Relaxed structures from a DFT study of Sb on B's site in BN (F-43m)

They can include metastable forms and reference structures, such as a clean host or a free molecule. Learned potentials proposed many of the starting structures, and made any amorphous part.

A periodic cell (B63N64Sb), relaxed in DD-RSH-CAM:
128
Lattice="-7.2194 0 7.2194 0 7.2194 7.2194 -7.2194 7.2194 0" pbc="T T T"
B -5.387 5.387 0.005
Sb -0.167 0.168 0.168
N -2.703 2.702 2.702
N -4.508 4.507 2.703
N -6.319 6.318 2.695
N -8.118 8.117 2.739
B -7.221 3.611 3.612
B -3.605 3.604 3.606
B -9.031 5.407 3.627
B -5.411 5.41 3.609
B -7.219 7.219 3.619
B -3.611 7.22 3.612
B -9.02 9.02 3.62
B -5.407 9.031 3.627
N -4.508 2.704 4.506
N -6.312 4.511 4.509
N -2.705 4.507 4.506
N -8.12 6.312 4.514
N -4.512 6.311 4.509
N -9.925 8.119 4.511
N -6.312 8.12 4.513
N -8.119 9.925 4.511
B -5.386 0.003 5.389
B -9.031 3.626 5.409
B -5.41 3.609 5.41
B -10.828 5.416 5.418
B -7.217 5.413 5.414
B -3.61 5.409 5.41
B -0.004 5.386 5.389
B -9.021 7.218 5.414
B -5.413 7.216 5.414
B -10.817 9.023 5.407
B -7.218 9.02 5.413
B -3.626 9.03 5.408
B -9.023 10.817 5.407
B -5.417 10.828 5.418
N -6.317 2.699 6.316
N -8.12 4.515 6.311
N -4.512 4.511 6.31
N -9.922 6.316 6.315
N -6.316 6.315 6.314
N -2.7 6.316 6.316
N -11.71 8.125 6.311
N -8.12 8.119 6.315
N -4.515 8.12 6.311
N -9.923 9.923 6.311
N -6.316 9.921 6.315
N -8.126 11.709 6.311
B -7.218 3.618 7.22
B -3.611 3.611 7.222
B -9.021 5.413 7.219
B -5.413 5.412 7.218
B -10.815 7.218 7.219
B -7.217 7.217 7.218
B -3.619 7.217 7.22
B -9.022 9.022 7.217
B -5.413 9.02 7.219
B -12.523 9.082 7.241
B -7.219 10.814 7.219
B -9.082 12.524 7.241
N -8.116 2.739 8.116
N -9.925 4.511 8.119
N -6.312 4.515 8.119
N -11.71 6.311 8.125
N -8.12 6.316 8.119
N -4.516 6.312 8.119
N -9.921 8.123 8.122
N -6.316 8.119 8.119
N -2.739 8.116 8.116
N -8.123 9.921 8.122
N -4.512 9.925 8.119
N -11.684 9.975 8.123
N -9.974 11.684 8.123
N -6.312 11.71 8.124
N -13.199 8.298 8.293
N -8.298 13.203 8.292
B -9.02 3.618 9.021
B -5.406 3.626 9.033
B -10.817 5.405 9.024
B -7.218 5.412 9.022
B -3.627 5.406 9.033
B -9.022 7.216 9.023
B -5.413 7.218 9.022
B -10.813 9.033 9.034
B -7.216 9.022 9.023
B -3.618 9.019 9.022
B -9.034 10.812 9.034
B -5.406 10.817 9.024
B -12.527 7.24 9.081
B -14.421 9.056 9.057
B -7.24 12.528 9.081
B -9.059 14.42 9.06
N -8.12 4.511 9.924
N -9.923 6.311 9.922
N -6.316 6.316 9.921
N -8.123 8.123 9.921
N -4.512 8.119 9.925
N -9.929 9.928 9.928
N -6.312 9.923 9.922
N -11.737 11.736 9.935
N -11.685 8.123 9.974
N -13.528 9.957 9.956
N -8.124 11.685 9.973
N -9.958 13.528 9.956
B -9.023 5.405 10.819
B -5.417 5.417 10.83
B -7.219 7.218 10.816
B -9.034 9.033 10.813
B -5.406 9.023 10.819
B -14.435 10.833 10.835
B -10.835 10.834 10.836
B -10.834 14.435 10.835
N -8.126 6.311 11.71
N -9.974 8.123 11.684
N -6.312 8.125 11.71
N -11.737 9.935 11.736
N -8.124 9.973 11.685
N -13.541 11.726 11.726
N -9.935 11.736 11.736
N -11.727 13.54 11.726
B -9.081 7.239 12.528
B -7.24 9.08 12.529
N -8.296 8.294 13.206
N -9.957 9.956 13.527
N -11.726 11.725 13.54
N -13.459 13.458 13.461
B -9.057 9.057 14.422
B -10.833 10.833 14.436

A periodic cell (B63N64Sb, charge +1, atomic moments summing to 0.7 μB), relaxed in r2SCAN:
128
Lattice="-7.2194 0 7.2194 0 7.2194 7.2194 -7.2194 7.2194 0" pbc="T T T"
B -3.609 3.611 0.003
B -3.614 1.814 1.814
B -5.408 3.607 1.813
B -1.808 3.623 1.815
B -3.598 5.412 1.815
B -0.005 1.85 1.851
B -7.232 5.349 1.897
B -9.093 7.209 1.899
B -5.371 7.215 1.851
N -2.706 2.713 2.711
N -4.508 4.515 2.711
N -6.316 6.314 2.72
N -8.126 8.125 2.719
B -3.609 0.003 3.611
B -5.407 1.814 3.607
B -1.809 1.815 3.623
B -7.218 3.612 3.611
B -3.606 3.615 3.615
B 0 3.605 3.605
B -9.033 5.409 3.629
B -5.406 5.412 3.623
B -7.22 7.221 3.625
B -3.616 7.22 3.605
B -5.418 9.023 3.617
N -4.509 2.713 4.513
N -6.313 4.516 4.514
N -2.703 4.518 4.516
N -8.124 6.317 4.514
N -4.511 6.319 4.515
N -9.925 8.128 4.514
N -6.318 8.123 4.514
N -8.122 9.93 4.514
B -7.234 1.897 5.348
B -12.541 7.207 5.346
B -3.599 1.815 5.413
B -9.033 3.63 5.408
B -5.406 3.623 5.413
B -10.811 5.408 5.407
B -7.217 5.419 5.419
B -3.613 5.417 5.417
B -9.022 7.224 5.418
B -5.415 7.22 5.42
B -7.22 9.025 5.419
B -3.63 9.032 5.409
B -9.023 10.827 5.417
B -5.408 10.811 5.409
N -6.317 2.721 6.313
N -8.124 4.517 6.315
N -4.511 4.517 6.317
N -9.924 6.317 6.315
N -6.317 6.32 6.318
N -2.713 6.327 6.324
N -11.721 8.124 6.313
N -8.121 8.124 6.318
N -4.514 8.126 6.317
N -9.924 9.93 6.317
N -6.315 9.926 6.317
N -8.114 11.727 6.325
Sb -0.098 7.121 7.12
B -9.092 1.896 7.208
B -5.371 1.85 7.217
B -7.22 3.625 7.22
B -3.616 3.605 7.221
B -12.545 5.348 7.208
B -9.022 5.419 7.224
B -5.415 5.42 7.22
B -10.816 7.22 7.22
B -7.218 7.222 7.222
B -3.619 7.224 7.224
B -9.021 9.025 7.22
B -5.415 9.025 7.225
B -7.217 10.821 7.224
B -9.082 12.577 7.249
N -8.126 2.721 8.122
N -9.925 4.516 8.125
N -6.318 4.517 8.12
N -11.72 6.314 8.122
N -8.121 6.32 8.121
N -4.514 6.32 8.124
N -9.924 8.123 8.12
N -6.316 8.124 8.122
N -2.705 8.124 8.122
N -11.722 9.938 8.116
N -8.121 9.926 8.124
N -4.511 9.93 8.126
N -9.962 11.699 8.127
N -6.317 11.736 8.121
N -13.426 8.234 8.236
N -8.309 13.352 8.396
B -5.418 3.616 9.023
B -7.22 5.42 9.025
B -3.629 5.41 9.033
B -9.021 7.22 9.025
B -5.415 7.225 9.025
B -10.824 9.023 9.023
B -7.216 9.026 9.025
B -9.031 10.812 9.032
N -8.122 4.516 9.927
N -9.924 6.319 9.927
N -6.314 6.32 9.924
N -11.721 8.119 9.937
N -8.121 8.126 9.923
N -4.512 8.129 9.927
N -13.541 9.939 9.936
N -9.934 9.923 9.92
N -6.312 9.929 9.927
N -11.737 11.726 9.92
N -8.124 11.691 9.966
N -9.969 13.536 9.966
B -9.024 5.417 10.827
B -5.407 5.409 10.811
B -7.217 7.224 10.82
B -9.031 9.032 10.81
B -10.834 10.826 10.826
N -8.114 6.327 11.724
N -9.962 8.13 11.695
N -6.316 8.124 11.732
N -11.737 9.923 11.724
N -8.125 9.968 11.69
N -13.53 11.699 11.695
N -9.929 11.731 11.728
N -11.692 13.535 11.689
B -9.083 7.248 12.576
B -14.411 12.577 12.578
N -8.31 8.394 13.348
N -13.263 13.349 13.346
N -9.968 9.968 13.533
N -11.692 11.691 13.533
